Relaxed structures: SrCaS2

In SrCaS2, every S atom was replaced by O or Te. Each began in the structure of SrCaS2, and the atoms and the lattice relaxed within its symmetry.

SrCaS2 (P4/mmm), relaxed in r2SCAN (our DFT code):
{"group": "P4/mmm", "cell": {"a": 4.161, "c": 5.882}, "sites": [["Ca", "1d", 0.5, 0.5, 0.5], ["S", "1b", 0, 0, 0.5], ["S", "1c", 0.5, 0.5, 0], ["Sr", "1a", 0, 0, 0]]}

SrCaS2 (P4/mmm), relaxed in rVV10 (Quantum ESPRESSO):
{"group": "P4/mmm", "cell": {"a": 4.166, "c": 5.89}, "sites": [["Ca", "1d", 0.5, 0.5, 0.5], ["S", "1b", 0, 0, 0.5], ["S", "1c", 0.5, 0.5, 0], ["Sr", "1a", 0, 0, 0]]}

SrCaS2 (P4/mmm), relaxed in PBEsol+D3 (SIESTA):
{"group": "P4/mmm", "cell": {"a": 4.093, "c": 5.787}, "sites": [["Ca", "1d", 0.5, 0.5, 0.5], ["S", "1b", 0, 0, 0.5], ["S", "1c", 0.5, 0.5, 0], ["Sr", "1a", 0, 0, 0]]}

SrCaTe2 (P4/mmm), relaxed in rVV10 (Quantum ESPRESSO):
{"group": "P4/mmm", "cell": {"a": 4.645, "c": 6.567}, "sites": [["Ca", "1d", 0.5, 0.5, 0.5], ["Sr", "1a", 0, 0, 0], ["Te", "1b", 0, 0, 0.5], ["Te", "1c", 0.5, 0.5, 0]]}
